Relaxed structures: Cd2SnZn2Te5

In Cd2SnZn2Te5, every Cd atom was replaced by Be or Mg. Each began in the structure of Cd2SnZn2Te5, and the atoms and the lattice relaxed within its symmetry.

Cd2SnZn2Te5 (Imm2), relaxed in PBEsol (our DFT code):
{"group": "Imm2", "cell": {"a": 4.455, "b": 22.791, "c": 6.561}, "sites": [["Cd", "4d", 0, 0.2042, 0.9938], ["Sn", "2a", 0, 0, 0.0018], ["Te", "2b", 0, 0.5, 0.8148], ["Te", "4d", 0, 0.1095, 0.719], ["Te", "4d", 0, 0.3058, 0.7517], ["Zn", "4d", 0, 0.3962, 0.0022]]}

Cd2SnZn2Te5 (Imm2), relaxed in r2SCAN+SOC (our DFT code):
{"group": "Imm2", "cell": {"a": 4.489, "b": 23.038, "c": 6.631}, "sites": [["Cd", "4d", 0, 0.2044, 0.9927], ["Sn", "2a", 0, 0, 0.0033], ["Te", "2b", 0, 0.5, 0.8152], ["Te", "4d", 0, 0.1097, 0.7189], ["Te", "4d", 0, 0.3061, 0.7515], ["Zn", "4d", 0, 0.3961, 0.0026]]}

Cd2SnZn2Te5 (Imm2), relaxed in LDA (CP2K):
{"group": "Imm2", "cell": {"a": 4.425, "b": 22.641, "c": 6.517}, "sites": [["Cd", "4d", 0, 0.2042, 0.9936], ["Sn", "2a", 0, 0, 0.0021], ["Te", "2b", 0, 0.5, 0.8141], ["Te", "4d", 0, 0.1093, 0.7189], ["Te", "4d", 0, 0.3061, 0.752], ["Zn", "4d", 0, 0.3964, 0.0024]]}

Be2SnZn2Te5 (Imm2), relaxed in PBEsol (our DFT code):
{"group": "Imm2", "cell": {"a": 4.154, "b": 23.247, "c": 5.651}, "sites": [["Be", "4d", 0, 0.2117, 0.9897], ["Sn", "2a", 0, 0, 0.9623], ["Te", "2b", 0, 0.5, 0.8369], ["Te", "4d", 0, 0.1235, 0.7674], ["Te", "4d", 0, 0.2931, 0.7231], ["Zn", "4d", 0, 0.3854, 0.9951]]}

Mg2SnZn2Te5 (Imm2), relaxed in PBEsol (our DFT code):
{"group": "Imm2", "cell": {"a": 4.425, "b": 22.744, "c": 6.554}, "sites": [["Mg", "4d", 0, 0.2053, 0.9938], ["Sn", "2a", 0, 0, 0.0003], ["Te", "2b", 0, 0.5, 0.8152], ["Te", "4d", 0, 0.1112, 0.7221], ["Te", "4d", 0, 0.3057, 0.7486], ["Zn", "4d", 0, 0.3959, 0.0029]]}

Mg2SnZn2Te5 (Imm2), relaxed in r2SCAN+SOC (our DFT code):
{"group": "Imm2", "cell": {"a": 4.454, "b": 23.001, "c": 6.58}, "sites": [["Mg", "4d", 0, 0.2052, 0.9933], ["Sn", "2a", 0, 0, 0.0014], ["Te", "2b", 0, 0.5, 0.8169], ["Te", "4d", 0, 0.112, 0.7228], ["Te", "4d", 0, 0.305, 0.7472], ["Zn", "4d", 0, 0.3951, 0.0026]]}

Mg2SnZn2Te5 (Imm2), relaxed in LDA (CP2K):
{"group": "Imm2", "cell": {"a": 4.406, "b": 22.606, "c": 6.515}, "sites": [["Mg", "4d", 0, 0.2047, 0.0061], ["Sn", "2a", 0, 0, 0.9991], ["Te", "2b", 0, 0.5, 0.1857], ["Te", "4d", 0, 0.1105, 0.2791], ["Te", "4d", 0, 0.3059, 0.2501], ["Zn", "4d", 0, 0.3963, 0.9973]]}

Mg2SnZn2Te5 (Imm2), held on the lattice of Cd2SnZn2Te5, relaxed in r2SCAN (our DFT code):
{"group": "Imm2", "cell": {"a": 4.488, "b": 23.035, "c": 6.63}, "sites": [["Mg", "4d", 0, 0.2047, 0.9939], ["Sn", "2a", 0, 0, 0.0028], ["Te", "2b", 0, 0.5, 0.8161], ["Te", "4d", 0, 0.1116, 0.7218], ["Te", "4d", 0, 0.3048, 0.7473], ["Zn", "4d", 0, 0.395, 0.0025]]}

Mg2SnZn2Te5 (Imm2), held on the lattice of Cd2SnZn2Te5, relaxed in PBEsol (our DFT code):
{"group": "Imm2", "cell": {"a": 4.455, "b": 22.791, "c": 6.561}, "sites": [["Mg", "4d", 0, 0.2049, 0.9943], ["Sn", "2a", 0, 0, 0.0009], ["Te", "2b", 0, 0.5, 0.8148], ["Te", "4d", 0, 0.111, 0.7213], ["Te", "4d", 0, 0.3056, 0.7486], ["Zn", "4d", 0, 0.3959, 0.0029]]}
